Relaxed structures: Ni3In2Bi2

In Ni3In2Bi2, every Ni atom was replaced by Co or Pd. Each began in the structure of Ni3In2Bi2, and the atoms and the lattice relaxed within its symmetry.

Co3In2Bi2 (C2/m), spin-polarized, relaxed in PBEsol (VASP):
{"group": "C2/m", "cell": {"a": 12.398, "b": 4.069, "c": 5.337, "beta": 106.92}, "sites": [["Bi", "4i", 0.0755, 0.5, 0.3122], ["Co", "2a", 0, 0, 0], ["Co", "4i", 0.2164, 0, 0.3501], ["In", "4i", 0.1749, 0, 0.8262]]}

Pd3In2Bi2 (C2/m), relaxed in PBEsol (VASP):
{"group": "C2/m", "cell": {"a": 12.847, "b": 4.385, "c": 5.576, "beta": 106.51}, "sites": [["Bi", "4i", 0.0732, 0.5, 0.3211], ["In", "4i", 0.1771, 0, 0.8149], ["Pd", "2a", 0, 0, 0], ["Pd", "4i", 0.2184, 0, 0.3259]]}

Pd3In2Bi2 (C2/m), held on the lattice of Ni3In2Bi2, relaxed in r2SCAN (VASP):
{"group": "C2/m", "cell": {"a": 12.453, "b": 4.189, "c": 5.412, "beta": 107.66}, "sites": [["Bi", "4i", 0.07, 0.5, 0.3242], ["In", "4i", 0.1744, 0, 0.8111], ["Pd", "2a", 0, 0, 0], ["Pd", "4i", 0.2198, 0, 0.3225]]}

Pd3In2Bi2 (C2/m), held on the lattice of Ni3In2Bi2, relaxed in PBEsol (VASP):
{"group": "C2/m", "cell": {"a": 12.365, "b": 4.157, "c": 5.375, "beta": 107.62}, "sites": [["Bi", "4i", 0.0698, 0.5, 0.3234], ["In", "4i", 0.1738, 0, 0.8106], ["Pd", "2a", 0, 0, 0], ["Pd", "4i", 0.2194, 0, 0.3235]]}
